Relaxed structures: LuVO4

In LuVO4, one O atom in 16 was replaced by C or Ge. All runs used one cell of 24 atoms, in which the atoms and the lattice relaxed.

C substituting for O in LuVO4 (I41/a), 1 in 16, spin-polarized, relaxed in r2SCAN:
24
Lattice="-2.4717 2.4614 5.4873 -2.4757 2.5423 -5.5259 -5.0104 -5.0664 0.035" pbc="T T T"
V -5.059 -0.149 -5.376
O -6.232 -1.74 -3.653
O -3.711 1.789 -3.697
V -4.975 -2.498 -2.722
O -4.188 -1.214 -1.86
O -5.718 1.207 -1.886
O -4.215 3.777 -1.882
O -5.734 -3.773 -1.847
O -6.693 -1.269 -0.899
O -3.224 1.242 -0.926
Lu -5.003 -5.037 0.024
V -7.466 -2.544 -0.019
Lu -4.938 -0.042 -0.001
O -3.724 3.272 0.844
O -6.228 -3.301 0.908
O -3.847 -1.803 0.95
O -6.122 1.685 0.902
O -3.746 0.73 1.85
O -6.195 -0.796 1.877
Lu -4.937 2.546 2.67
Lu -5.011 -2.566 2.777
V -2.508 -0.039 2.763
O -5.76 -1.446 4.638
C -4.321 1.145 4.594

C substituting for O in LuVO4 (I41/a), 1 in 16, spin-polarized, relaxed in PBEsol:
24
Lattice="-2.4547 2.4524 5.4554 -2.4638 2.535 -5.497 -4.9874 -5.0561 0.0333" pbc="T T T"
V -5.034 -0.148 -5.353
O -3.696 1.785 -3.688
O -6.203 -1.736 -3.639
Lu -2.452 0.086 -2.802
V -4.952 -2.493 -2.703
O -5.693 1.192 -1.868
O -4.189 3.764 -1.861
O -5.711 -3.775 -1.831
O -4.145 -1.211 -1.844
O -6.646 -1.269 -0.911
O -3.209 1.228 -0.924
Lu -4.99 -5.031 0.018
V -7.426 -2.54 -0.027
Lu -4.91 -0.045 -0.001
O -3.702 3.267 0.84
O -6.195 -3.295 0.908
O -6.076 1.68 0.894
O -3.83 -1.793 0.954
O -3.735 0.732 1.84
O -6.161 -0.797 1.856
Lu -4.986 -2.562 2.76
V -2.501 -0.041 2.753
C -4.308 1.134 4.547
O -5.734 -1.453 4.604

C substituting for O in LuVO4 (I41/a), 1 in 16, spin-polarized, relaxed in HSE06:
24
Lattice="-2.4761 2.4616 5.5196 -2.4785 2.5406 -5.5569 -5.014 -5.0612 0.0351" pbc="T T T"
V -5.067 -0.15 -5.401
O -6.233 -1.751 -3.663
O -3.72 1.802 -3.707
V -4.977 -2.496 -2.742
O -5.719 -3.762 -1.869
O -4.215 -1.221 -1.879
O -5.707 1.221 -1.909
O -4.24 3.773 -1.904
O -6.721 -1.274 -0.889
O -3.207 1.247 -0.921
Lu -5.001 -5.029 0.026
V -7.474 -2.541 -0.013
Lu -4.943 -0.041 -0.002
O -3.726 3.256 0.841
O -6.239 -3.284 0.904
O -3.847 -1.816 0.948
O -6.137 1.7 0.898
O -6.206 -0.779 1.899
O -3.746 0.718 1.868
Lu -4.943 2.547 2.683
Lu -5.014 -2.561 2.793
V -2.509 -0.035 2.772
C -4.343 1.143 4.636
O -5.748 -1.439 4.678

Ge substituting for O in LuVO4 (I41/a), 1 in 16, spin-polarized, relaxed in r2SCAN:
24
Lattice="-2.48 2.5059 5.413 -2.5512 2.7141 -5.5355 -5.033 -5.2227 0.06" pbc="T T T"
O -3.729 1.976 -3.764
O -6.338 -1.42 -3.702
Lu -2.45 0.374 -2.915
V -5.059 -2.56 -2.665
O -5.823 1.351 -2.005
O -4.415 3.87 -1.877
O -5.738 -4.058 -1.818
O -3.979 -1.105 -1.815
O -6.599 -1.414 -1.034
O -8.249 0.845 -0.881
O -3.279 1.452 -0.938
Ge -2.535 -1.419 -0.705
V -7.484 -2.521 -0.041
Lu -5.029 0.01 0.007
Lu -0.09 0.043 -0.049
V -7.719 1.823 0.399
O -3.698 -1.741 0.8
O -6.068 1.801 0.808
O -3.681 3.593 0.779
O -6.292 -3.383 0.891
O -6.122 -0.795 1.785
O -3.788 0.822 1.856
Lu -5.105 -2.532 2.631
V -2.542 -0.054 2.677

Ge substituting for O in LuVO4 (I41/a), 1 in 16, spin-polarized, relaxed in PBEsol:
24
Lattice="-2.468 2.474 5.3738 -2.5325 2.7104 -5.5068 -5.0134 -5.1974 0.0765" pbc="T T T"
O -3.713 1.959 -3.774
O -6.288 -1.438 -3.61
Lu -2.445 0.369 -2.911
V -5.043 -2.538 -2.65
O -5.784 1.317 -1.998
O -4.398 3.846 -1.872
O -5.692 -3.989 -1.815
O -4.004 -1.119 -1.844
O -6.56 -1.395 -1.004
O -3.25 1.416 -0.948
Ge -2.501 -1.442 -0.756
O -8.214 0.813 -0.847
V -7.445 -2.518 -0.03
Lu -4.99 0.013 -0.01
Lu -0.071 0.037 -0.044
V -7.678 1.841 0.434
O -3.711 -1.719 0.805
O -6.004 1.796 0.778
O -3.655 3.573 0.778
O -6.247 -3.368 0.912
O -6.117 -0.772 1.818
O -3.803 0.821 1.854
V -2.544 -0.076 2.645
Lu -5.076 -2.531 2.663
